Relaxed structures: InSb

In InSb, a fraction x of the In atoms was replaced by Ga. Every composition used one cell of 8 atoms with 4 of these sites, and the atoms and the lattice relaxed.

In3GaSb4 (P-43m), relaxed in WC (SIESTA):
{"group": "P-43m", "cell": {"a": 6.457}, "sites": [["Ga", "1a", 0, 0, 0], ["In", "3c", 0, 0.5, 0.5], ["Sb", "4e", 0.2412, 0.2412, 0.7588]]}

InGaSb2 (P-4m2), relaxed in WC (SIESTA):
{"group": "P-4m2", "cell": {"a": 4.486, "c": 6.388}, "sites": [["Ga", "1a", 0, 0, 0], ["In", "1c", 0.5, 0.5, 0.5], ["Sb", "2g", 0, 0.5, 0.2332]]}

InGa3Sb4 (P-43m), relaxed in WC (SIESTA):
{"group": "P-43m", "cell": {"a": 6.259}, "sites": [["Ga", "3d", 0, 0, 0.5], ["In", "1b", 0.5, 0.5, 0.5], ["Sb", "4e", 0.2419, 0.2419, 0.2419]]}

GaSb (F-43m), relaxed in WC (SIESTA):
{"group": "F-43m", "cell": {"a": 6.158}, "sites": [["Ga", "4a", 0, 0, 0], ["Sb", "4d", 0.25, 0.25, 0.75]]}
